Relaxed structures: FeCoNi2

In FeCoNi2, every Ni atom was replaced by Pd or Pt. Each began in the structure of FeCoNi2, and the atoms and the lattice relaxed within its symmetry.

FeCoPd2 (Fm-3m), held on the lattice of FeCoNi2, spin-polarized, relaxed in PBEsol (VASP):
{"group": "Fm-3m", "cell": {"a": 5.563}, "sites": [["Co", "4b", 0, 0, 0.5], ["Fe", "4a", 0, 0, 0], ["Pd", "8c", 0.25, 0.25, 0.25]]}
